C10H12N2Se4 (P-1)

C10H12N2Se4 was built from C10H12N2O4 (P-1) by replacing O by Se.

How was it computed?
Structure relaxed by rVV10 in our DFT code. Also run on that structure: the hybrid HSE06+D3(BJ) (VASP).

Computing times, on virtual CPUs of a shared AMD EPYC server
Method | k-points | One run
rVV10 (our DFT code) | 5×4×3 | 68 s on 1 CPU
r2SCAN+D3(BJ) (VASP) | 5×4×3 | not given
DD-r2SCANH (our DFT code) | 3×2×2 | 72 s on 2 CPUs
HSE06+D3(BJ) (VASP) | 3×3×2 | not given
HSE06+BSE (VASP) | 5×4×3 | not given
One run is the wall time to compute the 28-atom cell from scratch, at fixed geometry with those k-points, plus any analysis of its bands, orbitals and charges, which differs between methods. One run of DD-r2SCANH (our DFT code) leaves out the run for its permittivity. Semilocal runs correct the energies, forces and stresses of HSE06+D3(BJ) (VASP) for a coarse k-mesh, and a single run's time leaves them out. The time of a method with +BSE in its name includes its semilocal bands and screening, but not the run whose gap it borrows.

An atom moved by 1.5 Å as the cell relaxed, so its bonds may not be those that it was built with. The cell's proportions changed by 56% as it relaxed. The formation energy's elemental references include diamond-cubic C. The HSE06+D3(BJ) k-mesh is coarse, which can put its gap about 0.05 eV off.

Where are the atoms?
The crystal is triclinic, P-1 (No. 2), with a = 5.796 Å, b = 7.614 Å, c = 8.281 Å, α = 73.8°, β = 73.2°, γ = 79.8°. Its sites are H 2i (0.404, 0.157, 0.383), 2i (0.306, 0.369, 0.449), 2i (0.843, 0.278, 0.078), 2i (0.125, 0.552, 0.227), 2i (0.043, 0.967, 0.295), 2i (0.270, 0.010, 0.099); C 2i (0.611, 0.143, 0.687), 2i (0.447, 0.298, 0.362), 2i (0.481, 0.402, 0.175), 2i (0.691, 0.375, 0.045), 2i (0.291, 0.529, 0.128); N 2i (0.223, 0.953, 0.232); Se 2i (0.285, 0.167, 0.796), 2i (0.746, 0.266, 0.446).

What does the calculation predict?
Property | rVV10 | HSE06+D3(BJ)
Band gap (eV) | 2.25 | 3.34
Formation energy (eV/atom) | −0.019 | n/a
Volume per atom (Å³) | 11.94 | n/a
Harmonic-mean electron mass (m_e) | 1.750 | 1.721

In rVV10 the gap is nearly direct; the valence edge is mainly Se p; the conduction edge is mainly C p, N p and Se p. The hybrid DD-r2SCANH in our DFT code disagrees on the band gap, giving 4.37 eV. The machine-learned potential MACE-MPA-0+D3(BJ) has no result, as it relaxes the crystal to another structure. Excitons were added by the Bethe-Salpeter equation (HSE06+BSE, in VASP), on r2SCAN bands moved rigidly to the gap of HSE06+D3(BJ). In tests, such excitons' binding energies lay 10 to 90% above those of published calculations. The ions are held still. In a polar crystal their screening weakens the real binding, at times severalfold if it is well under 1 eV. HSE06's gap is often 1 to 3 eV too narrow in a wide-gap crystal, and about 1 eV in a thin film, which puts the excitons too low by as much, and an index up to 15% too high. In HSE06+BSE, the lowest direct exciton's binding energy is 1.57 eV and the lowest bright exciton's energy is 2.61 eV. The binding energy counts from the smallest direct gap, and that exciton is dark or weak.